Trigonal Bi3Sb3Se4S2 from first principles

The starting structure is that of Bi3Te2S (P-3m1), with half of the Bi replaced by Sb and Te replaced by Se in one ordered arrangement.

VASP relaxed the cell in r2SCAN+D3(BJ), with PBE PAW potentials (S, Se, Sb, Bi_d), a 450 eV cutoff, Gaussian smearing of 0.1 eV. A copy was also relaxed with rev-vdW-DF2 (VASP).

Computing times, on virtual CPUs of a shared Intel Xeon server
Method | k-points | One run
r2SCAN+D3(BJ) (VASP) | 9×9×2 | not given
r2SCAN+D3(BJ) (GPAW) | 9×9×2 | 6 min on 8 CPUs
rev-vdW-DF2 (VASP) | 9×9×2 | not given
r2SCAN (GPAW) | 9×9×2 | 7.6 min on 8 CPUs
One run is the wall time to compute the 12-atom cell from scratch, at fixed geometry with those k-points, plus any analysis of its bands, orbitals and charges, which differs between methods.

The formation energy's elemental references include the S8 molecule. The density of states is a broadened average over interpolated bands, and can be 20% or more from the value at the Fermi level itself. The k-mesh alone can make changes of about 3% in the density of states, so its trend here is hardly resolved.

data_Bi3Sb3Se4S2
_symmetry_space_group_name_H-M 'P3m1'
_symmetry_Int_Tables_number 156
_cell_length_a 4.096
_cell_length_b 4.096
_cell_length_c 23.13
_cell_angle_alpha 90
_cell_angle_beta 90
_cell_angle_gamma 120
loop_
_atom_site_label
_atom_site_fract_x
_atom_site_fract_y
_atom_site_fract_z
S1 0 0 0.0615
S2 0.3333 0.6667 0.9452
Se1 0.3333 0.6667 0.1976
Se2 0 0 0.8007
Se3 0.6667 0.3333 0.342
Se4 0.6667 0.3333 0.6563
Sb1 0.6667 0.3333 0.117
Sb2 0 0 0.2753
Sb3 0.3333 0.6667 0.7224
Bi1 0.6667 0.3333 0.8859
Bi2 0.3333 0.6667 0.4587
Bi3 0 0 0.5376

Method | Formation energy (eV/atom) | Volume per atom (Å³) | Density of states within 0.4 eV of E_F (states/eV per atom)
r2SCAN+D3(BJ) | −0.247 | 28.00 | 0.13
rev-vdW-DF2 | −0.253 | 28.04 | 0.17

It has no band gap in r2SCAN+D3(BJ), and the states at the Fermi level are mainly Bi p and Sb p.